Relaxed structures: CrNiP

Films of CrNiP with (010) faces were cut to different thicknesses. Each has the bulk's composition, and bare surfaces. The in-plane lattice was held at the bulk's, and all atoms relaxed.

CrNiP (Pnma), spin-polarized, not the ground state, relaxed in PBEsol:
{"group": "Pnma", "cell": {"a": 5.607, "b": 3.498, "c": 6.687}, "sites": [["Cr", "4c", 0.0263, 0.25, 0.8309], ["Ni", "4c", 0.1445, 0.25, 0.4352], ["P", "4c", 0.2443, 0.75, 0.6238]]}

CrNiP (Pnma), spin-polarized, not the ground state, relaxed in r2SCAN (doubtful):
{"group": "Pnma", "cell": {"a": 5.947, "b": 3.518, "c": 6.794}, "sites": [["Cr", "4c", 0.032, 0.25, 0.8291], ["Ni", "4c", 0.1379, 0.25, 0.4371], ["P", "4c", 0.2416, 0.75, 0.6271]]}

The (010) surface of CrNiP (Pnma), 3.5 Å film, spin-polarized, not the ground state, relaxed in PBEsol:
12
Lattice="6.6875 0 0 0 5.6065 0 0 0 14.7491" pbc="T T F"
P 4.048 1.372 6.373
P 5.983 4.175 6.373
Ni 6.268 1.988 6.5
Ni 3.763 4.792 6.5
Cr 2.114 2.633 6.727
Cr 1.23 5.436 6.727
Cr 5.458 0.171 8.022
Cr 4.574 2.974 8.022
Ni 2.924 0.815 8.249
Ni 0.42 3.618 8.249
P 0.704 1.432 8.376
P 2.64 4.235 8.376

The (010) surface of CrNiP (Pnma), 3.5 Å film, spin-polarized, not the ground state, relaxed in r2SCAN (doubtful):
12
Lattice="6.7955 0 0 0 5.9424 0 0 0 14.7491" pbc="T T F"
P 4.212 1.354 6.429
P 5.981 4.325 6.429
Cr 2.222 2.804 6.546
Cr 1.176 5.775 6.546
Ni 6.299 2.126 6.63
Ni 3.894 5.097 6.63
Ni 2.901 0.845 8.119
Ni 0.496 3.817 8.119
Cr 5.62 0.167 8.203
Cr 4.574 3.138 8.203
P 0.814 1.618 8.32
P 2.584 4.589 8.32

The (010) surface of CrNiP (Pnma), 5.2 Å film, spin-polarized, not the ground state, relaxed in PBEsol:
18
Lattice="6.6875 0 0 0 5.6065 0 0 0 16.4983" pbc="T T F"
P 4.182 1.386 6.435
P 5.849 4.189 6.435
Ni 6.272 2.034 6.556
Cr 2.2 2.603 6.576
Ni 3.759 4.837 6.556
Cr 1.143 5.406 6.576
Cr 5.485 0.136 8.249
Ni 2.934 0.825 8.249
P 0.793 1.424 8.249
Cr 4.546 2.939 8.249
Ni 0.41 3.628 8.249
P 2.551 4.227 8.249
Ni 6.272 2.034 9.943
Cr 2.2 2.603 9.922
Ni 3.759 4.837 9.943
Cr 1.143 5.406 9.922
P 4.182 1.386 10.063
P 5.849 4.189 10.063

The (010) surface of CrNiP (Pnma), 5.2 Å film, spin-polarized, not the ground state, relaxed in r2SCAN (doubtful):
18
Lattice="6.7955 0 0 0 5.9424 0 0 0 16.4983" pbc="T T F"
P 4.235 1.418 6.423
P 5.958 4.389 6.423
Ni 6.312 2.192 6.617
Cr 2.25 2.757 6.565
Ni 3.881 5.164 6.617
Cr 1.148 5.729 6.565
Cr 5.609 0.16 8.249
Ni 2.944 0.869 8.249
P 0.816 1.53 8.249
Cr 4.584 3.131 8.249
Ni 0.453 3.84 8.249
P 2.582 4.501 8.249
Ni 6.312 2.192 9.881
Cr 2.25 2.757 9.933
Ni 3.881 5.164 9.881
Cr 1.148 5.729 9.933
P 4.235 1.418 10.076
P 5.958 4.389 10.076

The (010) surface of CrNiP (Pnma), 7.0 Å film, spin-polarized, not the ground state, relaxed in PBEsol:
24
Lattice="6.6875 0 0 0 5.6065 0 0 0 18.2474" pbc="T T F"
P 4.183 1.379 6.44
P 5.848 4.182 6.44
Ni 6.27 2.042 6.553
Cr 2.199 2.595 6.555
Ni 3.761 4.845 6.553
Cr 1.145 5.398 6.555
Cr 5.508 0.144 8.24
P 0.818 1.42 8.238
Cr 4.523 2.947 8.24
P 2.526 4.223 8.238
Ni 2.928 0.819 8.279
Ni 0.416 3.623 8.279
P 4.162 1.383 10.01
Ni 6.271 1.984 9.969
Cr 2.164 2.659 10.008
P 5.869 4.186 10.01
Ni 3.76 4.787 9.969
Cr 1.179 5.463 10.008
Cr 5.543 0.209 11.693
Ni 2.926 0.761 11.694
Cr 4.488 3.012 11.693
Ni 0.418 3.565 11.694
P 0.84 1.424 11.807
P 2.504 4.227 11.807

The (010) surface of CrNiP (Pnma), 7.0 Å film, spin-polarized, not the ground state, relaxed in r2SCAN:
24
Lattice="6.7955 0 0 0 5.9424 0 0 0 18.2474" pbc="T T F"
P 4.233 1.428 6.453
P 5.96 4.399 6.453
Ni 6.313 2.204 6.603
Cr 2.24 2.747 6.554
Ni 3.88 5.175 6.603
Cr 1.157 5.718 6.554
Cr 5.62 0.161 8.231
P 0.835 1.528 8.216
Cr 4.573 3.132 8.231
P 2.562 4.499 8.216
Ni 2.957 0.852 8.295
Ni 0.441 3.823 8.295
P 4.233 1.443 10.031
Ni 6.355 2.12 9.952
Cr 2.222 2.81 10.017
P 5.96 4.414 10.031
Ni 3.839 5.091 9.952
Cr 1.176 5.781 10.017
Ni 2.915 0.767 11.645
Ni 0.483 3.739 11.645
Cr 5.638 0.224 11.693
Cr 4.555 3.196 11.693
P 0.836 1.543 11.794
P 2.562 4.514 11.794
